Crystal record: Sc3InGa2N6 (C2)

Sc3InGa2N6 was modelled from ScInN2 (C2; itself made from ScN by substitution) by replacing 66.7% of the In by Ga in an ordered pattern.

VASP relaxed the cell in PBE, with PBE PAW potentials (N, Sc_sv, Ga_d, In_d), a 520 eV cutoff, Gaussian smearing of 0.02 eV. That geometry also served for r2SCAN (VASP). A copy was also relaxed with the machine-learned potential PET-OMat-S+D3(BJ).

Computing times, on virtual CPUs of a shared server
Method | k-points | One run
PBE (VASP) | 5×5×5 | 4.9 min on 1 CPU
r2SCAN (VASP) | 5×5×5 | 6.4 min on 2 CPUs
PET-OMat-S+D3(BJ) | n/a | under 1 s on 1 CPU
One run is the wall time to compute the 12-atom cell from scratch, at fixed geometry with those k-points, plus any analysis of its bands, orbitals and charges, which differs between methods.

The crystal is monoclinic (C2). Its primitive cell in extended XYZ format, in Å:
12
Lattice="2.7694 -4.7129 -0.027 2.7694 4.7129 -0.027 -1.8972 0 5.2026" pbc="T T T"
N 2.752 -1.469 3.872
N 2.693 1.519 3.892
N 0.889 -1.469 1.277
N -0.01 -0.034 3.911
N 0.949 1.519 1.257
N 3.651 -0.034 1.238
Sc 2.769 -1.562 -0.027
Sc 2.769 1.549 -0.027
Sc 1.821 3.166 2.574
Ga 2.769 4.704 -0.027
Ga 1.821 -0.017 2.574
In 1.821 -3.16 2.574

At 0 K, PET-OMat-S+D3(BJ) finds no imaginary vibration at the zone centre. Its PBE energy of mixing from ScInN2 and ScGaN2 in the C2 structure is +13 meV/atom.

Property | Method and value
Band gap (eV) | PBE gives 1.69, r2SCAN gives 2.14
Formation energy (eV/atom) | PBE gives −0.841, PET-OMat-S+D3(BJ) gives −1.050
Volume per atom (Å³) | PBE gives 11.28, PET-OMat-S+D3(BJ) gives 10.99
Bulk modulus (GPa) | PET-OMat-S+D3(BJ) gives 204

In PBE the gap is indirect; the valence edge is mainly N p; the conduction edge is mainly Sc d.